Relaxed structures: CrMnIrSi

The outermost plane of Cr on both faces of a (110) film of CrMnIrSi was replaced by Ti, V or Nb. The film has 16 atoms in its cell. They relaxed, at the in-plane lattice that an earlier step gave it.

A (110) film of CrMnIrSi, about 8 Å thick, spin-polarized, relaxed in PBEsol (doubtful):
16
Lattice="5.8032 0 0 0 4.1035 0 0 0 19.1551" pbc="T T F"
Mn 4.303 0 6.334
Si 1.364 0 6.37
Ir 0.042 2.052 6.599
Cr 2.834 2.052 6.563
Cr 0.036 0 8.52
Ir 2.94 0 8.493
Mn 1.484 2.052 8.606
Si 4.406 2.052 8.57
Mn 4.386 0 10.549
Si 1.504 0 10.585
Cr 2.938 2.052 10.635
Ir 0.038 2.052 10.662
Ir 2.944 0 12.556
Cr 5.736 0 12.592
Mn 1.402 2.052 12.821
Si 4.265 2.052 12.786

A (110) film of CrMnIrSi, about 8 Å thick, with Ti for the outermost Cr, spin-polarized, relaxed in PBEsol (doubtful):
16
Lattice="5.8032 0 0 0 4.1035 0 0 0 19.4874" pbc="T T F"
Ti 2.86 2.052 6.471
Si 1.309 0 6.587
Mn 4.398 0 6.596
Ir 0.012 2.052 6.767
Cr 0.021 0 8.711
Ir 2.94 0 8.663
Si 4.37 2.052 8.742
Mn 1.498 2.052 8.764
Si 1.469 0 10.745
Mn 4.4 0 10.724
Ir 0.039 2.052 10.825
Cr 2.923 2.052 10.777
Ir 2.914 0 12.72
Mn 1.497 2.052 12.892
Si 4.211 2.052 12.9
Ti 5.762 0 13.017

A (110) film of CrMnIrSi, about 8 Å thick, with Ti for the outermost Cr, spin-polarized, relaxed in r2SCAN (doubtful):
16
Lattice="5.8032 0 0 0 4.1035 0 0 0 19.4874" pbc="T T F"
Ti 2.812 2.052 6.32
Si 1.28 0 6.434
Mn 4.394 0 6.444
Ir 0.043 2.052 6.715
Si 4.341 2.052 8.636
Cr 0.046 0 8.685
Ir 2.971 0 8.655
Mn 1.524 2.052 8.729
Mn 4.426 0 10.759
Ir 0.069 2.052 10.832
Cr 2.948 2.052 10.803
Si 1.439 0 10.851
Ir 2.944 0 12.772
Mn 1.492 2.052 13.043
Si 4.181 2.052 13.054
Ti 5.714 0 13.167

A (110) film of CrMnIrSi, about 8 Å thick, with V for the outermost Cr, spin-polarized, relaxed in PBEsol (doubtful):
16
Lattice="5.8032 0 0 0 4.1035 0 0 0 19.4874" pbc="T T F"
Mn 4.323 0 6.538
Si 1.331 0 6.561
V 2.831 2.052 6.646
Ir 0.028 2.052 6.761
Cr 0.035 0 8.695
Ir 2.956 0 8.675
Mn 1.51 2.052 8.75
Si 4.395 2.052 8.736
Mn 4.412 0 10.738
Si 1.493 0 10.751
Ir 0.055 2.052 10.812
Cr 2.937 2.052 10.793
Ir 2.93 0 12.726
V 5.733 0 12.841
Mn 1.421 2.052 12.949
Si 4.233 2.052 12.926

A (110) film of CrMnIrSi, about 8 Å thick, with Nb for the outermost Cr, spin-polarized, relaxed in PBEsol (doubtful):
16
Lattice="5.8032 0 0 0 4.1035 0 0 0 19.4874" pbc="T T F"
Si 1.27 0 6.55
Nb 2.838 2.052 6.493
Mn 4.408 0 6.576
Ir 0.011 2.052 6.765
Ir 2.959 0 8.644
Cr 0.027 0 8.7
Mn 1.505 2.052 8.761
Si 4.391 2.052 8.772
Si 1.489 0 10.715
Mn 4.407 0 10.727
Ir 0.057 2.052 10.843
Cr 2.929 2.052 10.787
Ir 2.912 0 12.723
Mn 1.506 2.052 12.912
Si 4.172 2.052 12.938
Nb 5.74 0 12.995

A (110) film of CrMnIrSi, about 8 Å thick, with Nb for the outermost Cr, spin-polarized, relaxed in r2SCAN (doubtful):
16
Lattice="5.8032 0 0 0 4.1035 0 0 0 19.4874" pbc="T T F"
Si 1.245 0 6.376
Mn 4.379 0 6.413
Nb 2.808 2.052 6.379
Ir 0.025 2.052 6.729
Ir 2.994 0 8.645
Cr 0.051 0 8.658
Mn 1.548 2.052 8.718
Si 4.36 2.052 8.686
Si 1.458 0 10.802
Mn 4.449 0 10.769
Ir 0.093 2.052 10.843
Cr 2.952 2.052 10.829
Ir 2.927 0 12.758
Nb 5.71 0 13.108
Mn 1.477 2.052 13.075
Si 4.147 2.052 13.111
